Crystal record: NbTiN2 (P-3m1)

NbTiN2 was derived from NbMoN2 (P-3m1; itself made from MoN by substitution) by replacing Mo by Ti.

How was it computed?
PBE: plane-wave DFT (VASP), gave the structure
MACE-MPA-0: machine-learned potential, relaxed for itself

Computing times, on virtual CPUs of a shared server
Method | k-points | One run
PBE (VASP) | 16×16×7 | not given
r2SCAN (Quantum ESPRESSO) | 16×16×7 | 3.8 min on 4 CPUs
MACE-MPA-0 | n/a | under 1 s on 1 CPU
One run is the wall time to compute the 4-atom cell from scratch, at fixed geometry with those k-points, plus any analysis of its bands, orbitals and charges, which differs between methods.

The density of states is a broadened average over interpolated bands, and can be 20% or more from the value at the Fermi level itself.

Where are the atoms?
The crystal is trigonal (P-3m1). Its primitive cell in extended XYZ format, in Å:
4
Lattice="0 -1.4709 -2.5477 0 -1.4709 2.5477 -5.5663 0 0" pbc="T T T"
N -4.103 -1.471 -0.849
N -1.463 -1.471 0.849
Nb 0 0 0
Ti -2.783 0 0

What does the calculation predict?
Formation energy (eV/atom): PBE gives −1.228, MACE-MPA-0 gives −1.279
Volume per atom (Å³): PBE gives 10.43, MACE-MPA-0 gives 10.40
Bulk modulus (GPa): MACE-MPA-0 gives 332
Density of states within 0.4 eV of E_F (states/eV per atom): PBE gives 0.62

It has no band gap in PBE, and the states at the Fermi level are mainly Ti d and Nb d. Local-orbital PBEsol in the program SIESTA disagrees on the formation energy, giving −1.630 eV/atom.

What has been measured?
A sample of this composition has been made, with a cell that fits Fm-3m (Bower et al., 2020).

What is known of its stability?
At 0 K, MACE-MPA-0 finds no imaginary vibration in a supercell of 16 atoms.